Relaxed structures: SnGe3Si2N8

One point defect at a time was put into SnGe3Si2N8: N vacancy (site 2 of 8); Sn-on-Si antisite (site 2 of 2); N-on-Ge antisite (site 2 of 3). The perfect cell has 28 atoms. Its lattice was held, and the atoms relaxed.

A neutral N vacancy (site 2 of 8) in SnGe3Si2N8 (Pm), 28-atom cell, spin-polarized, relaxed in PBE (VASP):
27
Lattice="0 -6.1936 0 8.1518 0 -0.0565 4.0271 3.0968 6.9606" pbc="T T T"
N 5.616 -3.087 0.15
N 5.616 -0.01 0.15
Ge 5.557 -4.645 1.145
Ge 5.624 -1.548 1.182
Sn 2.212 -1.548 1.529
Sn 2.694 -4.645 1.778
N 1.289 -3.187 2.165
N 1.289 0.09 2.165
N 4.137 -1.548 2.316
N 7.123 -1.548 2.305
N 7.001 -4.645 2.354
Si 7.861 -3.119 2.803
Si 7.861 0.022 2.803
Ge 4.289 -1.548 4.175
Ge 4.259 1.548 4.238
N 8.029 -3.096 4.541
N 8.029 0 4.541
N 5.155 -3.086 4.743
N 5.155 -0.011 4.743
N 10.673 -1.548 4.753
N 10.685 1.548 4.914
Ge 9.748 -3.088 5.249
Ge 9.748 -0.008 5.249
Si 6.669 -3.076 5.643
Si 6.669 -0.021 5.643
N 6.683 -1.548 6.55
N 6.677 1.548 6.487

A neutral Sn-on-Si antisite (site 2 of 2) in SnGe3Si2N8 (Pm), 28-atom cell, relaxed in PBE (VASP):
28
Lattice="0 -6.1936 0 8.1518 0 -0.0565 4.0271 3.0968 6.9606" pbc="T T T"
N 5.613 -3.097 0.161
N 5.678 0 0.18
Ge 5.52 -4.618 1.17
Ge 5.52 -1.575 1.17
Sn 2.276 -4.633 1.582
Sn 2.276 -1.561 1.582
N 1.083 0 1.594
N 9.305 -3.097 2.102
N 4.124 -4.655 2.365
N 6.847 -4.465 2.418
N 6.847 -1.729 2.418
N 4.124 -1.538 2.365
Sn 7.729 0 2.83
Si 7.766 -3.097 2.866
Ge 4.406 -1.554 4.189
Ge 4.406 1.554 4.189
N 8.093 -3.097 4.582
N 10.768 -1.546 4.747
N 5.295 0 4.729
N 8.19 0 4.745
N 10.768 1.546 4.747
N 5.217 -3.097 4.809
Ge 9.841 -3.097 5.258
Ge 9.91 0 5.313
Si 6.73 -3.097 5.686
Si 6.773 0 5.709
N 6.773 -1.541 6.546
N 6.773 1.541 6.546

A neutral N-on-Ge antisite (site 2 of 3) in SnGe3Si2N8 (Pm), 28-atom cell, spin-polarized, relaxed in PBE (VASP):
28
Lattice="0 -6.1936 0 8.1518 0 -0.0565 4.0271 3.0968 6.9606" pbc="T T T"
N 5.842 0 0.037
Ge 5.635 -4.676 1.079
Ge 5.635 -1.518 1.079
Sn 2.313 -4.63 1.866
N 9.179 -3.097 1.868
Sn 2.313 -1.564 1.866
N 9.262 0 2.018
N 4.29 -4.674 2.3
N 4.29 -1.52 2.3
N 7.006 -4.65 2.441
N 7.006 -1.543 2.441
Si 7.798 0 2.822
Si 7.79 -3.097 2.882
Ge 4.43 -1.568 4.171
Ge 4.43 1.568 4.171
N 2.581 -1.667 4.361
N 2.581 1.667 4.361
N 8.087 -3.097 4.604
N 5.294 -3.097 4.775
N 5.256 0 4.802
N 8.176 0 4.891
Ge 9.91 -3.097 5.098
N 9.333 0 5.439
Si 6.73 -3.097 5.762
Si 6.593 0 5.917
N 6.701 -1.571 6.68
N 6.701 1.571 6.68
N 9.373 0 6.91
